Relaxed structures: LuBO3

The amount of Cl in LuBO3 was varied, by putting it in place of one O atom in cells of 30 and 10 atoms. In each cell the atoms and the lattice relaxed.

Cl substituting for O in LuBO3 (R-3c), 5.56% Cl, spin-polarized, relaxed in PBEsol (VASP) (doubtful: the cell's symmetry or starting geometry may have kept it from a lower structure):
30
Lattice="2.3968 1.3838 5.3227 -4.9722 -2.8707 5.4317 7.5139 -4.5055 -0.0545" pbc="T T T"
Lu 7.231 -4.535 0.168
O 3.466 -2.802 1.222
O 5.522 -3.926 1.303
B 4.836 -2.739 1.303
O 0.755 -1.794 1.288
Lu 5.195 -5.711 2.439
Lu 2.414 -1.509 2.658
O 3.889 -4.432 3.93
O 4.313 -1.519 3.944
B 2.503 -4.438 4.019
O 6.785 -3.346 3.965
O 1.8 -3.22 4.019
O 1.358 -0.057 3.988
B -0.032 -0.047 4.019
O -0.719 -1.256 4.051
Lu 4.968 -3.147 5.346
Lu 0.011 -2.897 5.381
O 5.691 -4.788 6.643
O 3.609 -5.991 6.718
O 3.17 -2.827 6.681
O -1.82 -2.693 6.735
B 2.472 -1.616 6.681
B -2.509 -1.498 6.735
O 0.604 -4.454 6.817
O 1.087 -1.602 6.75
Lu 2.549 -4.544 8.015
O 4.201 -4.252 9.431
B 0.146 -3.33 9.396
O 1.466 -3.162 9.417
Cl -0.794 -1.702 9.396

Cl substituting for O in LuBO3 (R-3c), 16.7% Cl, spin-polarized, relaxed in PBEsol (VASP):
10
Lattice="-5.0477 0.2034 0.3164 2.3414 4.3214 -0.3412 0.2355 3.1789 -5.7266" pbc="T T T"
Lu -0.054 3.164 -5.405
O 1.182 4.746 -4.399
O -1.704 5.985 -4.379
O -1.878 3.598 -4.305
B -2.487 4.854 -4.249
Lu -2.209 2.035 -2.777
B 0.144 2.44 -1.796
Cl -1.001 4.372 -1.582
O -3.608 2.993 -1.269
O -0.679 1.55 -1.185
